Relaxed structures: TiCu4

Biaxial strain was applied to TiCu4 in the (001) plane. Positive strain is tensile. The atoms and the rest of the lattice relaxed, so that the only stress is the imposed one.

TiCu4 (I4/m), +1.5% biaxial strain in the (001) plane, relaxed in r2SCAN (VASP):
{"group": "I4/m", "cell": {"a": 5.892, "c": 3.58}, "sites": [["Cu", "8h", 0.1008, 0.6973, 0.5], ["Ti", "2a", 0, 0, 0]]}

TiCu4 (I4/m), +1.5% biaxial strain in the (001) plane, relaxed in PBEsol (VASP):
{"group": "I4/m", "cell": {"a": 5.863, "c": 3.566}, "sites": [["Cu", "8h", 0.101, 0.6979, 0.5], ["Ti", "2a", 0, 0, 0]]}

TiCu4 (I4/m), +3% biaxial strain in the (001) plane, relaxed in r2SCAN (VASP):
{"group": "I4/m", "cell": {"a": 5.979, "c": 3.491}, "sites": [["Cu", "8h", 0.1029, 0.6966, 0.5], ["Ti", "2a", 0, 0, 0]]}

TiCu4 (I4/m), +3% biaxial strain in the (001) plane, relaxed in PBEsol (VASP):
{"group": "I4/m", "cell": {"a": 5.95, "c": 3.478}, "sites": [["Cu", "8h", 0.1031, 0.6971, 0.5], ["Ti", "2a", 0, 0, 0]]}

TiCu4 (I4/m), +4.5% biaxial strain in the (001) plane, relaxed in r2SCAN (VASP):
{"group": "I4/m", "cell": {"a": 6.066, "c": 3.404}, "sites": [["Cu", "8h", 0.1047, 0.6954, 0.5], ["Ti", "2a", 0, 0, 0]]}

TiCu4 (I4/m), +4.5% biaxial strain in the (001) plane, relaxed in PBEsol (VASP):
{"group": "I4/m", "cell": {"a": 6.036, "c": 3.391}, "sites": [["Cu", "8h", 0.105, 0.6959, 0.5], ["Ti", "2a", 0, 0, 0]]}

TiCu4 (I4/m), +4.5% biaxial strain in the (001) plane, other dimensions held, relaxed in r2SCAN (VASP):
{"group": "I4/m", "cell": {"a": 6.066, "c": 3.668}, "sites": [["Cu", "8h", 0.1014, 0.6984, 0.5], ["Ti", "2a", 0, 0, 0]]}

TiCu4 (I4/m), +4.5% biaxial strain in the (001) plane, other dimensions held, relaxed in PBEsol (VASP):
{"group": "I4/m", "cell": {"a": 6.036, "c": 3.649}, "sites": [["Cu", "8h", 0.1019, 0.6988, 0.5], ["Ti", "2a", 0, 0, 0]]}
